Relaxed structures: GdOs2Si2

Films of GdOs2Si2 with (100) faces were cut to different thicknesses. Each has the bulk's composition, and bare surfaces. The in-plane lattice was held at the bulk's, and all atoms relaxed.

The (100) surface of GdOs2Si2 (I4/mmm), 4.1 Å film, spin-polarized, relaxed in PBEsol:
10
Lattice="9.7098 0 0 0 4.128 0 0 0 15.065" pbc="T T F"
Si 1.224 2.064 6.127
Si 8.486 2.064 6.127
Os 2.357 0 6.816
Os 7.353 0 6.816
Gd 4.855 2.064 6.806
Os 2.498 2.064 8.249
Os 7.211 2.064 8.249
Gd 0 0 8.259
Si 3.631 0 8.938
Si 6.079 0 8.938

The (100) surface of GdOs2Si2 (I4/mmm), 6.2 Å film, spin-polarized, relaxed in PBEsol:
15
Lattice="9.7098 0 0 0 4.128 0 0 0 17.13" pbc="T T F"
Si 1.275 2.064 6.451
Gd 4.855 2.064 6.535
Si 8.435 2.064 6.451
Os 2.444 0 6.583
Os 7.265 0 6.583
Gd 0 0 8.565
Si 3.652 0 8.565
Si 6.058 0 8.565
Os 2.426 2.064 8.565
Os 7.284 2.064 8.565
Os 2.444 0 10.547
Os 7.265 0 10.547
Gd 4.855 2.064 10.595
Si 1.275 2.064 10.679
Si 8.435 2.064 10.679

The (100) surface of GdOs2Si2 (I4/mmm), 8.3 Å film, spin-polarized, relaxed in PBEsol:
20
Lattice="9.7098 0 0 0 4.128 0 0 0 19.195" pbc="T T F"
Si 1.319 2.064 6.434
Si 8.391 2.064 6.434
Gd 4.855 2.064 6.515
Os 2.489 0 6.603
Os 7.221 0 6.603
Gd 0 0 8.445
Si 3.654 0 8.637
Si 6.056 0 8.637
Os 2.459 2.064 8.569
Os 7.25 2.064 8.569
Os 2.395 0 10.626
Os 7.314 0 10.626
Si 1.201 2.064 10.558
Si 8.509 2.064 10.558
Gd 4.855 2.064 10.75
Os 2.366 2.064 12.592
Os 7.344 2.064 12.592
Gd 0 0 12.68
Si 3.536 0 12.761
Si 6.174 0 12.761
